Relaxed structures: In2NAs

The amount of S in strained In2NAs was varied, by putting it in place of one As atom in cells of 32 and 16 atoms. In each cell the atoms and the lattice normal to the strained plane relaxed.

In2NAs (Pmn21), under +2.4% of biaxial strain in the (001) plane (on the ordered crystal's own axes), relaxed in PBE (Quantum ESPRESSO):
{"group": "Pmn2_1", "cell": {"a": 3.961, "b": 7.225, "c": 6.243}, "sites": [["As", "2a", 0, 0.1067, 0.1215], ["In", "2a", 0, 0.1284, 0.5434], ["In", "2a", 0, 0.4587, 0.9665], ["N", "2a", 0, 0.4296, 0.6087]]}

S substituting for As in In2NAs (Pmn21), under +2.4% of biaxial strain in the (001) plane (on the ordered crystal's own axes), 12.5% S, relaxed in PBE (Quantum ESPRESSO):
32
Lattice="0 7.2234 6.2253 0 -7.2269 6.2293 7.9219 -0.0017 6.2273" pbc="T T T"
N 0.029 -4.128 3.799
As 1.98 -0.76 3.842
N 0.005 3.103 3.787
In 0.005 -3.891 6.03
In 3.969 3.295 6.02
In 1.98 -0.912 6.466
In 5.91 -0.92 6.526
N 1.98 -3.077 6.946
As 7.912 0.755 6.916
N 1.98 4.142 6.856
As 0.027 0.762 7.026
As 3.934 0.762 7.026
In 5.949 -3.316 9.136
In 1.98 3.92 9.108
In 5.934 3.909 9.134
In 1.98 -3.357 9.151
In 3.963 -6.311 9.563
In 3.968 0.91 9.65
In 7.92 0.914 9.561
N 3.956 -4.123 10.016
N 3.932 3.095 10.024
S 1.98 -0.783 10.106
As 5.937 -0.767 10.114
In 7.914 3.294 12.248
In 3.956 3.333 12.255
In 1.98 -0.912 12.726
In 5.973 -0.922 12.754
N 5.944 -3.109 13.135
As 3.97 0.754 13.143
N 5.939 4.116 13.133
In 7.914 0.908 15.877
As 5.946 -0.768 16.341

S substituting for As in In2NAs (Pmn21), under +2.4% of biaxial strain in the (001) plane (on the ordered crystal's own axes), 25% S, relaxed in PBE (Quantum ESPRESSO):
16
Lattice="-3.9609 0.0035 -6.2263 3.9609 0.0035 -6.2263 3.9609 -7.2251 0.004" pbc="T T T"
N 1.98 -3.064 -11.824
As 3.933 -6.471 -11.714
In 1.98 -3.323 -9.577
In 3.988 -6.3 -9.082
N 0.022 -4.119 -8.655
N 3.939 -4.119 -8.655
As 1.98 -0.776 -8.583
S -1.98 -0.705 -8.569
In 0.006 -3.896 -6.423
In 3.955 -3.896 -6.423
In 1.98 -0.943 -5.956
In -1.98 -0.888 -5.931
As 3.988 -6.474 -5.488
N 1.98 -3.098 -5.496
In 1.98 -3.361 -3.285
In 3.934 -6.304 -2.855
